Crystal record: ScTaPb4 (F222)

This crystal was built from ScTaGe4 (F222; itself made from TiSi2 by substitution) by replacing Ge by Pb.

Method
We optimised the atoms and lattice with plane-wave PBE in VASP, keeping the symmetry. We then ran r2SCAN (VASP) on the result. For comparison we relaxed it with the machine-learned potential PET-OMAD-S.

Computing times, on virtual CPUs of a shared server
Method | k-points | One run
PBE (VASP) | 9×9×9 | 2.3 min on 6 CPUs
r2SCAN (VASP) | 9×9×9 | 5.7 min on 4 CPUs
PET-OMAD-S | n/a | under 1 s on 1 CPU
One run is the wall time to compute the 6-atom cell from scratch, at fixed geometry with those k-points, plus any analysis of its bands, orbitals and charges, which differs between methods.

A machine-learned potential finds that this structure, once disturbed, distorts and gains at least 13 meV per atom. The density of states is a broadened average over interpolated bands, and can be 20% or more from the value at the Fermi level itself.

Structure
The crystal is orthorhombic (F222). Its primitive cell in fractional coordinates:
a, b, c = 7.075, 5.873, 5.802 Å; α, β, γ = 74.6°, 53.16°, 52.24°
Sc 0.5 0.5 0.5
Pb 0.8221 0.1779 0.8221
Pb 0.1779 0.8221 0.1779
Pb 0.0711 0.4289 0.0711
Pb 0.4289 0.0711 0.4289
Ta 0.75 0.75 0.75

Properties
Property | PBE | PET-OMAD-S | r2SCAN
Formation energy (eV/atom) | 0.202 | 0.141 | n/a
Volume per atom (Å³) | 25.09 | 23.83 | n/a
Density of states within 0.4 eV of E_F (states/eV per atom) | 0.60 | n/a | 0.53

It has no band gap in PBE, and the states at the Fermi level are mainly Ta d, Sc d and Pb p.

Stability
At 0 K, PET-OMAD-S finds a vibration that is very soft or unstable. In PBE it is unstable against its elements.